Relaxed structures: V2Pt3SSe9

Shear strain was applied to V2Pt3SSe9 between [0001] and [1-100]. The strain is the decrease of the right angle between them, in hundredths of a radian. Only the atoms relaxed in the strained cells.

V2Pt3SSe9 (P3m1), +0.75% shear strain between [0001] and [1-100], spin-polarized, relaxed in PBE+D3(BJ) (VASP):
{"group": "Cm", "cell": {"a": 6.319, "b": 3.648, "c": 25.791, "beta": 90.43}, "sites": [["Pt", "2a", 0.0013, 0, 0.7968], ["Pt", "2a", 0.4986, 0.5, 0.4051], ["Pt", "2a", 0.5, 0.5, 0.601], ["S", "2a", 0.1706, 0.5, 0.0437], ["Se", "2a", 0.1656, 0.5, 0.2576], ["Se", "2a", 0.1667, 0.5, 0.4571], ["Se", "2a", 0.1681, 0.5, 0.6533], ["Se", "2a", 0.1695, 0.5, 0.8493], ["Se", "2a", 0.3294, 0, 0.1474], ["Se", "2a", 0.3303, 0, 0.3526], ["Se", "2a", 0.3318, 0, 0.5488], ["Se", "2a", 0.3331, 0, 0.7447], ["Se", "2a", 0.3348, 0, 0.9414], ["V", "2a", 0.0027, 0, 0.9992], ["V", "2a", 0.4976, 0.5, 0.202]]}

V2Pt3SSe9 (P3m1), +1.5% shear strain between [0001] and [1-100], spin-polarized, relaxed in PBE+D3(BJ) (VASP):
{"group": "Cm", "cell": {"a": 6.319, "b": 3.648, "c": 25.791, "beta": 90.86}, "sites": [["Pt", "2a", 0, 0, 0.6011], ["Pt", "2a", 0.0048, 0, 0.7967], ["Pt", "2a", 0.4948, 0.5, 0.4051], ["S", "2a", 0.1771, 0.5, 0.0436], ["Se", "2a", 0.1618, 0.5, 0.2576], ["Se", "2a", 0.1645, 0.5, 0.4572], ["Se", "2a", 0.1697, 0.5, 0.6534], ["Se", "2a", 0.1746, 0.5, 0.8493], ["Se", "2a", 0.3227, 0, 0.1475], ["Se", "2a", 0.325, 0, 0.3526], ["Se", "2a", 0.3304, 0, 0.5488], ["Se", "2a", 0.3351, 0, 0.7446], ["Se", "2a", 0.3388, 0, 0.9414], ["V", "2a", 0.0081, 0, 0.9991], ["V", "2a", 0.4928, 0.5, 0.202]]}

V2Pt3SSe9 (P3m1), +2.25% shear strain between [0001] and [1-100], spin-polarized, relaxed in PBE+D3(BJ) (VASP):
{"group": "Cm", "cell": {"a": 6.319, "b": 3.648, "c": 25.792, "beta": 91.29}, "sites": [["Pt", "2a", 0.0075, 0, 0.7967], ["Pt", "2a", 0.492, 0.5, 0.4052], ["Pt", "2a", 0.4997, 0.5, 0.601], ["S", "2a", 0.1833, 0.5, 0.0435], ["Se", "2a", 0.1585, 0.5, 0.2577], ["Se", "2a", 0.1631, 0.5, 0.4573], ["Se", "2a", 0.1709, 0.5, 0.6533], ["Se", "2a", 0.1787, 0.5, 0.8492], ["Se", "2a", 0.3167, 0, 0.1476], ["Se", "2a", 0.3208, 0, 0.3527], ["Se", "2a", 0.3286, 0, 0.5488], ["Se", "2a", 0.3363, 0, 0.7446], ["Se", "2a", 0.3426, 0, 0.9413], ["V", "2a", 0.0128, 0, 0.999], ["V", "2a", 0.4885, 0.5, 0.2021]]}
